Relaxed structures: FeCoPtNi

Shear strain was applied to FeCoPtNi between [010] and [100]. The strain is the decrease of the right angle between them, in hundredths of a radian. Indices refer to the conventional cell of the ordered crystal (Pmmm). On the tetragonal axes of the simpler crystal in which Fe and Co aren't told apart, [010] is of the type <100> and [100] is of the type <100>. Only the atoms relaxed in the strained cells.

FeCoPtNi (Pmmm), spin-polarized, relaxed in PBEsol (GPAW):
{"group": "Pmmm", "cell": {"a": 3.589, "b": 3.617, "c": 3.696}, "sites": [["Co", "1f", 0.5, 0.5, 0], ["Fe", "1a", 0, 0, 0], ["Ni", "1d", 0.5, 0, 0.5], ["Pt", "1g", 0, 0.5, 0.5]]}

FeCoPtNi (Pmmm), +1.5% shear strain between [010] and [100], spin-polarized, relaxed in PBEsol (GPAW):
{"group": "P2/m", "cell": {"a": 3.59, "b": 3.696, "c": 3.617, "beta": 90.86}, "sites": [["Co", "1g", 0.5, 0, 0.5], ["Fe", "1a", 0, 0, 0], ["Ni", "1e", 0.5, 0.5, 0], ["Pt", "1f", 0, 0.5, 0.5]]}

FeCoPtNi (Pmmm), +3% shear strain between [010] and [100], spin-polarized, relaxed in PBEsol (GPAW):
{"group": "P2/m", "cell": {"a": 3.59, "b": 3.696, "c": 3.617, "beta": 91.72}, "sites": [["Co", "1g", 0.5, 0, 0.5], ["Fe", "1a", 0, 0, 0], ["Ni", "1e", 0.5, 0.5, 0], ["Pt", "1f", 0, 0.5, 0.5]]}

FeCoPtNi (Pmmm), +4.5% shear strain between [010] and [100], spin-polarized, relaxed in PBEsol (GPAW):
{"group": "P2/m", "cell": {"a": 3.591, "b": 3.696, "c": 3.618, "beta": 92.58}, "sites": [["Co", "1g", 0.5, 0, 0.5], ["Fe", "1a", 0, 0, 0], ["Ni", "1e", 0.5, 0.5, 0], ["Pt", "1f", 0, 0.5, 0.5]]}
